Pb6Cd2S3Se5 (Pm)

The starting structure is that of Pb3CdSe4 (R-3m), with 3/8 of the Se replaced by S in one ordered arrangement.

Method
We optimised the atoms and lattice with plane-wave r2SCAN in VASP, keeping the symmetry. For comparison we relaxed it with PBEsol (VASP) and the machine-learned potential PET-OMAD-S.

Computing times, on virtual CPUs of a shared Intel Xeon server
Method | k-points | One run
r2SCAN (VASP) | 4×6×2 | not given
r2SCAN (GPAW) | 4×6×2 | 15 min on 8 CPUs
PBEsol (VASP) | 4×6×2 | not given
GLLB-SC (GPAW) | 4×6×2 | 2 min on 8 CPUs
HSE06@PBE (GPAW) | 2×3×1 | 1.8 min on 4 CPUs
PET-OMAD-S | n/a | under 1 s on 1 CPU
One run is the wall time to compute the 16-atom cell from scratch, at fixed geometry with those k-points, plus any analysis of its bands, orbitals and charges, which differs between methods.

A machine-learned potential finds that this structure, once disturbed, distorts and gains at least 21 meV per atom. Spin-orbit coupling is left out of the properties listed below, though the crystal holds Pb. The formation energy's elemental references include the S8 molecule.

Structure
The crystal is monoclinic (Pm). Its primitive cell in POSCAR format:
Pb6Cd2S3Se5
1.0
7.3159 0 -0.0049
0 4.2248 0
-2.4479 0 13.8271
S Se Cd Pb
3 5 2 6
Direct
0.8778 0 0.6353
0.6268 0 0.8894
0.3735 0 0.1107
0.125 0 0.373
0.3783 0.5 0.6321
0.1359 0.5 0.897
0.8643 0.5 0.1045
0.6218 0.5 0.369
0.9936 0 0.9976
0.5031 0.5 0.9958
0.7384 0 0.2369
0.5042 0 0.5013
0.2536 0 0.7607
0.2514 0.5 0.2335
0.9976 0.5 0.5034
0.7546 0.5 0.7597

Stability
At 0 K, PET-OMAD-S finds no imaginary vibration in a supercell of 32 atoms.

Properties
Band gap (eV): r2SCAN gives 0.88, PBEsol gives 0.41
Formation energy (eV/atom): r2SCAN gives −0.658, PBEsol gives −0.515, PET-OMAD-S gives −0.516
Volume per atom (Å³): r2SCAN gives 26.71, PBEsol gives 25.80, PET-OMAD-S gives 25.77
Bulk modulus (GPa): PET-OMAD-S gives 55

In r2SCAN the gap is direct; the valence edge is mainly Se p, Pb s and S p. GLLB-SC in the program GPAW disagrees on the band gap, giving 1.25 eV.